Relaxed structures: MgSnO3

In MgSnO3, every Sn atom was replaced by Ti or Ge. Each began in the structure of MgSnO3, and the atoms and the lattice relaxed within its symmetry.

MgSnO3 (R-3), relaxed in revPBE (SIESTA):
{"group": "R-3", "cell": {"a": 5.418, "c": 14.449}, "sites": [["Mg", "6c", 0, 0, 0.3577], ["O", "18f", 0.0055, 0.301, 0.7508], ["Sn", "6c", 0, 0, 0.1464]]}

MgTiO3 (R-3), relaxed in revPBE (SIESTA):
{"group": "R-3", "cell": {"a": 5.146, "c": 14.18}, "sites": [["Mg", "6c", 0, 0, 0.3555], ["O", "18f", 0.0161, 0.3737, 0.4204], ["Ti", "6c", 0, 0, 0.1428]]}

MgGeO3 (R-3), relaxed in revPBE (SIESTA):
{"group": "R-3", "cell": {"a": 5.09, "c": 14.083}, "sites": [["Ge", "6c", 0, 0, 0.1532], ["Mg", "6c", 0, 0, 0.3607], ["O", "18f", 0.0195, 0.3783, 0.422]]}

MgTiO3 (R-3), held on the lattice of MgSnO3, relaxed in PBEsol (VASP):
{"group": "R-3", "cell": {"a": 5.279, "c": 14.1}, "sites": [["Mg", "6c", 0, 0, 0.3559], ["O", "18f", 0.0138, 0.6376, 0.421], ["Ti", "6c", 0, 0, 0.1429]]}

MgTiO3 (R-3), held on the lattice of MgSnO3, relaxed in r2SCAN (our DFT code):
{"group": "R-3", "cell": {"a": 5.265, "c": 14.103}, "sites": [["Mg", "6c", 0, 0, 0.3557], ["O", "18f", 0.0135, 0.375, 0.4209], ["Ti", "6c", 0, 0, 0.1426]]}

MgTiO3 (R-3), held on the lattice of MgSnO3, relaxed in revPBE (SIESTA):
{"group": "R-3", "cell": {"a": 5.416, "c": 14.453}, "sites": [["Mg", "6c", 0, 0, 0.356], ["O", "18f", 0.0088, 0.376, 0.421], ["Ti", "6c", 0, 0, 0.1396]]}
